Tetragonal Li8Pb from first principles

Li8Pb was modelled from Cu8Si (I4/mmm) by replacing Cu by Li, then replacing Si by Ge, then replacing Ge by Pb.

Method
Structure relaxed by PBEsol in the program GPAW. Also run on that structure: the hybrid HSE06 (VASP). Relaxed separately: the machine-learned potential PET-OMat-S and r2SCAN (GPAW).

Computing times, on virtual CPUs of a shared Intel Xeon server
Method | k-points | One run
PBEsol (GPAW) | 8×8×8 | 85 s on 2 CPUs
r2SCAN (GPAW) | 8×8×8 | 2.1 min on 6 CPUs
HSE06 (VASP) | 8×8×8 | not given
HSE12s (VASP) | 8×8×8 | not given
PET-OMat-S | n/a | under 1 s on 1 CPU
One run is the wall time to compute the 9-atom cell from scratch, at fixed geometry with those k-points, plus any analysis of its bands, orbitals and charges, which differs between methods. HSE06 (VASP) takes its exact exchange from every second k-point along each axis.

HSE06 tends to make a metal's bands too wide and its moments too large, so a GGA is often nearer to measurement. The density of states is a broadened average over interpolated bands, and can be 20% or more from the value at the Fermi level itself.

Properties
Property | PBEsol | HSE06 | PET-OMat-S | r2SCAN
Formation energy (eV/atom) | −0.151 | n/a | −0.143 | −0.169
Volume per atom (Å³) | 19.49 | n/a | 19.48 | 20.07
Density of states at E_F (states/eV per atom) | 0.40 | 0.30 | n/a | 0.35
Highest phonon at Γ (cm⁻¹) | n/a | n/a | 330 | 326

It has no band gap in PBEsol, and the states at the Fermi level are mainly Li p and Pb p. It has none in HSE06 or HSE12s either. mBEEF in the program VASP has no result, as its relaxation didn't settle in 14 steps.

Stability
At 0 K, PBEsol finds almost no stiffness against one strain.

Structure
The crystal is tetragonal (I4/mmm). Its primitive cell in fractional coordinates:
a, b, c = 6.577, 6.577, 6.577 Å; α, β, γ = 97.11°, 97.11°, 138.8°
Pb 0 0 0
Li 0.3422 0.3422 0.6844
Li 0.6578 0.6578 0.3156
Li 0.3422 0.6578 0
Li 0.6578 0.3422 0
Li 0 0.3282 0.3282
Li 0 0.6718 0.6718
Li 0.3282 0 0.3282
Li 0.6718 0 0.6718